Relaxed structures: W2PtNi

In W2PtNi, every Pt atom was replaced by Co, Pd, Ag or Ir. Each began in the structure of W2PtNi, and the atoms and the lattice relaxed within its symmetry.

W2CoNi (Pmmm), relaxed in r2SCAN (our DFT code):
{"group": "Pmmm", "cell": {"a": 2.648, "b": 3.705, "c": 5.283}, "sites": [["Co", "1f", 0.5, 0.5, 0], ["Ni", "1h", 0.5, 0.5, 0.5], ["W", "2q", 0, 0, 0.2477]]}

W2PdNi (Pmmm), relaxed in PBEsol (our DFT code):
{"group": "Pmmm", "cell": {"a": 2.663, "b": 3.932, "c": 5.346}, "sites": [["Ni", "1h", 0.5, 0.5, 0.5], ["Pd", "1f", 0.5, 0.5, 0], ["W", "2q", 0, 0, 0.2621]]}

W2PdNi (Pmmm), relaxed in r2SCAN (our DFT code):
{"group": "Pmmm", "cell": {"a": 2.671, "b": 3.956, "c": 5.367}, "sites": [["Ni", "1h", 0.5, 0.5, 0.5], ["Pd", "1f", 0.5, 0.5, 0], ["W", "2q", 0, 0, 0.2633]]}

W2AgNi (Pmmm), unstable to distortion according to a learned potential, relaxed in PBEsol (our DFT code):
{"group": "Pmmm", "cell": {"a": 2.653, "b": 4.077, "c": 5.352}, "sites": [["Ag", "1f", 0.5, 0.5, 0], ["Ni", "1h", 0.5, 0.5, 0.5], ["W", "2q", 0, 0, 0.2663]]}

W2AgNi (Pmmm), unstable to distortion according to a learned potential, relaxed in r2SCAN (our DFT code):
{"group": "Pmmm", "cell": {"a": 2.657, "b": 4.125, "c": 5.366}, "sites": [["Ag", "1f", 0.5, 0.5, 0], ["Ni", "1h", 0.5, 0.5, 0.5], ["W", "2q", 0, 0, 0.267]]}

W2IrNi (Pmmm), relaxed in PBEsol (our DFT code):
{"group": "Pmmm", "cell": {"a": 2.71, "b": 3.858, "c": 5.328}, "sites": [["Ir", "1f", 0.5, 0.5, 0], ["Ni", "1h", 0.5, 0.5, 0.5], ["W", "2q", 0, 0, 0.2553]]}

W2CoNi (Pmmm), held on the lattice of W2PtNi, relaxed in PBE (VASP):
{"group": "Pmmm", "cell": {"a": 2.702, "b": 3.995, "c": 5.412}, "sites": [["Co", "1f", 0.5, 0.5, 0], ["Ni", "1h", 0.5, 0.5, 0.5], ["W", "2q", 0, 0, 0.247]]}

W2CoNi (Pmmm), held on the lattice of W2PtNi, relaxed in PBEsol (our DFT code):
{"group": "Pmmm", "cell": {"a": 2.673, "b": 3.95, "c": 5.347}, "sites": [["Co", "1f", 0.5, 0.5, 0], ["Ni", "1h", 0.5, 0.5, 0.5], ["W", "2q", 0, 0, 0.2472]]}

W2CoNi (Pmmm), held on the lattice of W2PtNi, relaxed in r2SCAN (our DFT code):
{"group": "Pmmm", "cell": {"a": 2.681, "b": 3.976, "c": 5.362}, "sites": [["Co", "1f", 0.5, 0.5, 0], ["Ni", "1h", 0.5, 0.5, 0.5], ["W", "2q", 0, 0, 0.2472]]}
